BaSrTiNbO6 (F-43m)

BaSrTiNbO6 was modelled from Sr2TiNbO6 (I4/m; itself made from SrTiO3 by substitution) by replacing 50% of the Sr by Ba in an ordered pattern.

We optimised the atoms and lattice with plane-wave PBEsol in GPAW, keeping the symmetry. For comparison we relaxed it with the machine-learned potential MACE-MPA-0 and PBE (VASP).

Computing times, on virtual CPUs of a shared server
Method | k-points | One run
PBEsol (GPAW) | 8×8×8 | 3.3 min on 6 CPUs
PBE (VASP) | 8×8×8 | not given
r2SCAN (VASP) | 8×8×8 | not given
MACE-MPA-0 | n/a | under 1 s on 1 CPU
One run is the wall time to compute the 10-atom cell from scratch, at fixed geometry with those k-points, plus any analysis of its bands, orbitals and charges, which differs between methods.

The density of states is a broadened average over interpolated bands, and can be 20% or more from the value at the Fermi level itself. The k-mesh alone can make changes of about 3% in the density of states, so its trend here is hardly resolved.

The crystal is cubic (F-43m). Its primitive cell in POSCAR format:
BaSrTiNbO6
1.0
-2.8246 2.8246 3.9944
2.8246 -2.8246 3.9944
2.8246 2.8246 -3.9944
O Ti Ba Sr Nb
6 1 1 1 1
Direct
0.7508 0.2492 0
0.2492 0.2492 0.4983
0.7508 0.7508 0.5017
0.2492 0.7508 0
0.7508 0.7508 0
0.2492 0.2492 0
0 0 0
0.75 0.25 0.5
0.25 0.75 0.5
0.5 0.5 0

Property | Method and value
Formation energy (eV/atom) | PBEsol gives −3.098, MACE-MPA-0 gives −3.095, PBE gives −2.953
Volume per atom (Å³) | PBEsol gives 12.75, MACE-MPA-0 gives 13.38, PBE gives 13.37
Bulk modulus (GPa) | MACE-MPA-0 gives 162
Density of states within 0.4 eV of E_F (states/eV per atom) | PBEsol gives 0.20, PBE gives 0.22

It has no band gap in PBEsol, and the states at the Fermi level are mainly Ti d and Nb d.

At 0 K, MACE-MPA-0 finds no imaginary vibration in a supercell of 80 atoms. Its PBEsol energy of mixing from Sr2TiNbO6 and Ba2TiNbO6 in the I4/m structure is +6 meV/atom.